Tetragonal TaW6Cu from first principles

TaW6Cu was built from TaW6Mo (P4/mmm) by replacing Mo by Cu.

We optimised the atoms and lattice with plane-wave r2SCAN in our DFT code, keeping the symmetry. We then ran optB88-vdW+SOC (VASP) on the result. For comparison we relaxed it with the hybrid HSE06 (our DFT code) and PBEsol (our DFT code).

Computing times, on virtual CPUs of a shared AMD EPYC server
Method | k-points | One run
r2SCAN (our DFT code) | 8×8×6 | 45 s on 1 CPU
PBEsol (our DFT code) | 8×8×6 | 33 s on 1 CPU
optB88-vdW+SOC (VASP) | 8×8×6 | not given
v2-sregTM (VASP) | 8×8×6 | not given
r2SCAN+rVV10 (our DFT code) | 8×8×6 | 34 s on 1 CPU
HSE12s (our DFT code) | 7×7×5 | 53 s on 6 CPUs
HSE06 (our DFT code) | 7×7×5 | 48 s on 6 CPUs
One run is the wall time to compute the 8-atom cell from scratch, at fixed geometry with those k-points, plus any analysis of its bands, orbitals and charges, which differs between methods.

HSE06 tends to make a metal's bands too wide and its moments too large, so a GGA is often nearer to measurement. The density of states is a broadened average over interpolated bands, and can be 20% or more from the value at the Fermi level itself.

The crystal is tetragonal, P4/mmm (No. 123), with a = 4.496 Å, c = 6.238 Å. Its sites are Cu 1d (1/2, 1/2, 1/2); Ta 1a (0, 0, 0); W 1b (0, 0, 1/2), 1c (1/2, 1/2, 0), 4i (0, 1/2, 0.251).

At 0 K, PBEsol finds no imaginary vibration at the zone centre, though the machine-learned potential SevenNet-0 finds it unstable, with imaginary vibration in a supercell of 64 atoms (down to 32i cm⁻¹). In r2SCAN it is unstable against its elements.

Property | Method and value
Formation energy (eV/atom) | r2SCAN gives 0.201, HSE06 gives 0.231, PBEsol gives 0.190
Volume per atom (Å³) | r2SCAN gives 15.76, HSE06 gives 15.74, PBEsol gives 15.53
Bulk modulus (GPa) | PBEsol gives 283
Density of states at E_F (states/eV per atom) | r2SCAN gives 0.54, HSE06 gives 0.32, PBEsol gives 0.61, optB88-vdW+SOC gives 0.65
Shear modulus (GPa) | PBEsol gives 102
Debye temperature from elasticity (K) | PBEsol gives 318
Highest phonon at Γ (cm⁻¹) | HSE06 gives 225, PBEsol gives 215

It has no band gap in r2SCAN, and the states at the Fermi level are mainly W d. It has none in HSE12s or HSE06 either. The machine-learned potential SevenNet-0 disagrees on the shear modulus, giving 43 GPa.